Nb2Co3Pb (P63/mmc)

The starting structure is that of Nb2Co3Si (P63/mmc), with Si replaced by Pb.

VASP relaxed the atoms and the lattice in PBE, with PBE PAW potentials (Co, Nb_pv, Pb_d), a 520 eV cutoff, Gaussian smearing of 0.1 eV and 6×6×3 k-points along the computed cell's own vectors. The spins are collinear and spin–orbit coupling is left out, so no moment has an orbital part. An atom's moment is the part within a sphere round it, so the atoms' moments needn't add up to the cell's.

Computing times, on virtual CPUs of a shared Intel Xeon server
Method | k-points | Work | Runs | Total CPU time
PBE (VASP) | 6×6×3 | 1 cell of 12 atoms, relaxed | 7 | 6.9 h
A total includes any relaxation, mostly from another method's geometry, and further runs for band edges, spin states, other properties or references, whose cells and meshes can differ.

The PBE formation energy is against the pure elements, each relaxed by the same method, and has no fitted corrections. In a test on known compounds, such values lay typically 0.05 eV per atom from measured enthalpies, and over 0.18 in one case of ten.

The crystal is hexagonal (P63/mmc). Its 12-atom cell in extended XYZ format, in Å:
12
Lattice="5.1077 0 0 -2.5539 4.4234 0 0 0 7.9375" pbc="T T T"
Co -1.159 3.618 5.953
Co 1.159 3.618 5.953
Co 3.713 0.805 1.984
Co 0 1.611 5.953
Co 2.554 2.813 1.984
Co 1.395 0.805 1.984
Nb 2.554 1.474 7.413
Nb 0 2.949 3.444
Nb 2.554 1.474 4.494
Nb 0 2.949 0.525
Pb 0 0 3.969
Pb 0 0 0

Spin moments in μB, in the same order of atoms:
PBE: 0.00 0.00 0.00 0.00 0.00 0.00 0.00 0.00 0.00 0.00 0.00 0.00

Net spin moment of the 12-atom cell: PBE gives 0.00 μB
Formation energy: PBE gives 0.175 eV/atom
Volume: PBE gives 14.94 Å³ per atom

In PBE the state given has no atom with a moment of 0.1 μB or more, and no gap or one of under 0.1 eV. Its spins started with sizes of 2.5 μB on Co. The crystal was first relaxed from a start with parallel spins, and two other patterns of signs were then tried at that geometry. Both ended with much the same moments as the first. An order that wasn't tried may lie lower. The relaxation kept the symmetry of the atoms and their starting spins. Any distortions of under 0.02 Å were then averaged out.

As the formation energy is positive, the crystal is unstable against its elements in this method.